Crystal record: VRe3P4 (Pmm2)

This crystal was derived from WMo3P4 (Pmm2; itself made from MoP by substitution) by replacing W by V, then replacing Mo by Re.

Method
We optimised the atoms and lattice with plane-wave PBE in Quantum ESPRESSO, keeping the symmetry. For comparison we relaxed it with the machine-learned potential PET-OMat-S.

Computing times, on virtual CPUs of a shared server
Method | k-points | One run
PBE (Quantum ESPRESSO) | 11×6×6 | 2.3 min on 8 CPUs
r2SCAN (VASP) | 11×6×6 | not given
PET-OMat-S | n/a | under 1 s on 1 CPU
One run is the wall time to compute the 8-atom cell from scratch, at fixed geometry with those k-points, plus any analysis of its bands, orbitals and charges, which differs between methods.

The density of states is a broadened average over interpolated bands, and can be 20% or more from the value at the Fermi level itself. The formation energy's elemental references include orthorhombic P.

Structure
The crystal is orthorhombic (Pmm2). Its primitive cell in extended XYZ format, in Å:
8
Lattice="0 0 -3.2362 0 6.1497 0 5.6137 0 0" pbc="T T T"
P 4.645 1.544 -1.618
P 4.645 4.606 -1.618
P 1.905 1.486 0
P 1.905 4.664 0
Re 5.61 0 0
Re 0.025 3.075 0
Re 2.772 3.075 -1.618
V 2.818 0 -1.618

Properties
Property | Method and value
Formation energy (eV/atom) | PBE gives −0.371, PET-OMat-S gives −0.391
Volume per atom (Å³) | PBE gives 13.97, PET-OMat-S gives 13.95
Bulk modulus (GPa) | PET-OMat-S gives 225
Density of states at E_F (states/eV per atom) | PBE gives 0.41

It has no band gap in PBE, and the states at the Fermi level are mainly Re d and V d.

Stability
At 0 K, PET-OMat-S finds no imaginary vibration in a supercell of 16 atoms.